Relaxed structures: Hf3TiC2N2

One point defect at a time was put into Hf3TiC2N2: C-on-N antisite; Ti vacancy; Ti-on-Hf antisite (next to 2 C and 4 N). The perfect cell has 32 atoms. Its lattice was held, and the atoms relaxed.

A neutral C-on-N antisite in Hf3TiC2N2 (P4/mmm), 32-atom cell, relaxed in r2SCAN:
{"group": "Immm", "cell": {"a": 8.997, "b": 9.078, "c": 9.078}, "sites": [["C", "2c", 0, 0, 0.5], ["C", "8m", 0.2487, 0.5, 0.2511], ["C", "8n", 0.2485, 0.2496, 0], ["Hf", "4e", 0.248, 0.5, 0.5], ["Hf", "4f", 0.2478, 0.5, 0], ["Hf", "4i", 0, 0, 0.25], ["Hf", "4j", 0, 0.5, 0.2515], ["Hf", "8k", 0.25, 0.25, 0.25], ["N", "2a", 0, 0, 0], ["N", "2b", 0, 0.5, 0.5], ["N", "2d", 0, 0.5, 0], ["N", "8l", 0, 0.2505, 0.2494], ["Ti", "4g", 0, 0.2481, 0], ["Ti", "4h", 0, 0.2391, 0.5]]}

A neutral C-on-N antisite in Hf3TiC2N2 (P4/mmm), 32-atom cell, relaxed in PBEsol:
{"group": "Immm", "cell": {"a": 8.942, "b": 9.019, "c": 9.019}, "sites": [["C", "2c", 0, 0, 0.5], ["C", "8m", 0.2489, 0.5, 0.2509], ["C", "8n", 0.2488, 0.2497, 0], ["Hf", "4e", 0.2481, 0.5, 0.5], ["Hf", "4f", 0.2478, 0.5, 0], ["Hf", "4i", 0, 0, 0.2496], ["Hf", "4j", 0, 0.5, 0.2513], ["Hf", "8k", 0.25, 0.25, 0.25], ["N", "2a", 0, 0, 0], ["N", "2b", 0, 0.5, 0.5], ["N", "2d", 0, 0.5, 0], ["N", "8l", 0, 0.2504, 0.2495], ["Ti", "4g", 0, 0.2483, 0], ["Ti", "4h", 0, 0.2404, 0.5]]}

A neutral Ti vacancy in Hf3TiC2N2 (P4/mmm), 32-atom cell, relaxed in r2SCAN:
{"group": "I4/mmm", "cell": {"a": 9.078, "c": 8.997}, "sites": [["C", "4d", 0, 0.5, 0.25], ["C", "4e", 0, 0, 0.2681], ["C", "8f", 0.25, 0.25, 0.25], ["Hf", "8h", 0.2465, 0.2465, 0], ["Hf", "16n", 0, 0.2479, 0.2487], ["N", "8i", 0, 0.2688, 0], ["N", "8j", 0, 0.2533, 0.5], ["Ti", "2b", 0, 0, 0.5], ["Ti", "4c", 0, 0.5, 0]]}

A neutral Ti vacancy in Hf3TiC2N2 (P4/mmm), 32-atom cell, relaxed in PBEsol:
{"group": "I4/mmm", "cell": {"a": 9.019, "c": 8.942}, "sites": [["C", "4d", 0, 0.5, 0.25], ["C", "4e", 0, 0, 0.2673], ["C", "8f", 0.25, 0.25, 0.25], ["Hf", "8h", 0.2468, 0.2468, 0], ["Hf", "16n", 0, 0.2481, 0.2488], ["N", "8i", 0, 0.268, 0], ["N", "8j", 0, 0.253, 0.5], ["Ti", "2b", 0, 0, 0.5], ["Ti", "4c", 0, 0.5, 0]]}

A neutral Ti-on-Hf antisite (next to 2 C and 4 N) in Hf3TiC2N2 (P4/mmm), 32-atom cell, relaxed in r2SCAN:
{"group": "I4/mmm", "cell": {"a": 9.078, "c": 8.997}, "sites": [["C", "4d", 0, 0.5, 0.25], ["C", "4e", 0, 0, 0.2469], ["C", "8f", 0.25, 0.25, 0.25], ["Hf", "2b", 0, 0, 0.5], ["Hf", "4c", 0, 0.5, 0], ["Hf", "16n", 0, 0.2489, 0.2487], ["N", "8i", 0, 0.2485, 0], ["N", "8j", 0, 0.2503, 0.5], ["Ti", "2a", 0, 0, 0], ["Ti", "8h", 0.2466, 0.2466, 0]]}

A neutral Ti-on-Hf antisite (next to 2 C and 4 N) in Hf3TiC2N2 (P4/mmm), 32-atom cell, relaxed in PBEsol:
{"group": "I4/mmm", "cell": {"a": 9.019, "c": 8.942}, "sites": [["C", "4d", 0, 0.5, 0.25], ["C", "4e", 0, 0, 0.2461], ["C", "8f", 0.25, 0.25, 0.25], ["Hf", "2b", 0, 0, 0.5], ["Hf", "4c", 0, 0.5, 0], ["Hf", "16n", 0, 0.249, 0.2487], ["N", "8i", 0, 0.2477, 0], ["N", "8j", 0, 0.2502, 0.5], ["Ti", "2a", 0, 0, 0], ["Ti", "8h", 0.247, 0.247, 0]]}

A neutral Ti-on-Hf antisite (next to 2 C and 4 N) in Hf3TiC2N2 (P4/mmm), 32-atom cell, relaxed in r2SCAN+SOC:
{"group": "I4/mmm", "cell": {"a": 9.073, "c": 8.992}, "sites": [["C", "4d", 0, 0.5, 0.25], ["C", "4e", 0, 0, 0.2469], ["C", "8f", 0.25, 0.25, 0.25], ["Hf", "2b", 0, 0, 0.5], ["Hf", "4c", 0, 0.5, 0], ["Hf", "16n", 0, 0.2489, 0.2487], ["N", "8i", 0, 0.2485, 0], ["N", "8j", 0, 0.2503, 0.5], ["Ti", "2a", 0, 0, 0], ["Ti", "8h", 0.2466, 0.2466, 0]]}
